Computed properties of La3Ag3AuSn4 (Cm)

This crystal was derived from La3Ag4Sn4 (Immm) by replacing 25% of the Ag by Au in an ordered pattern.

Structure relaxed by PBEsol in a DFT program. Relaxed separately: the machine-learned potential PET-MAD-S 1.6.

Computing times, on virtual CPUs of a shared Intel Xeon (Granite Rapids) server
Method | k-points | One run
PBEsol | 7×7×7 | 2.3 min on 8 CPUs
PET-MAD-S 1.6 | n/a | under 1 s on 1 CPU
One run is the wall time to compute the 11-atom cell from scratch, at fixed geometry with those k-points, plus any analysis of its bands, orbitals and charges, which differs between methods.

The density of states is a broadened average over interpolated bands, and can be 20% or more from the value at the Fermi level itself. The k-mesh alone can make changes of about 3% in the density of states, so its trend here is hardly resolved.

Monoclinic, Cm (No. 8), with a = 17.175 Å, b = 4.686 Å, c = 7.352 Å, β = 115.2°
Au 2a (0.6572, 0, 0.342)
Ag 2a (0.3441, 0, 0.666), 2a (0.6792, 0, 0.978), 2a (0.3180, 0, 0.018)
Sn 2a (0.7829, 0, 0.763), 2a (0.2187, 0, 0.242), 2a (0.4901, 0, 0.296), 2a (0.5085, 0, 0.700)
La 2a (0.1303, 0, 0.611), 2a (0.8685, 0, 0.385), 2a (0.0024, 0, 0.001)

Method | Formation energy (eV/atom) | Volume per atom (Å³) | Bulk modulus (GPa) | Density of states within 0.4 eV of E_F (states/eV per atom)
PBEsol | −0.676 | 24.34 | n/a | 0.30
PET-MAD-S 1.6 | −0.679 | 25.27 | 64 | n/a

It has no band gap in PBEsol.

At 0 K, PET-MAD-S 1.6 finds no imaginary vibration in a supercell of 44 atoms. Its PBEsol energy of mixing from La3Ag4Sn4 and La3Au4Sn4 in the C2/m structure is −5 meV/atom.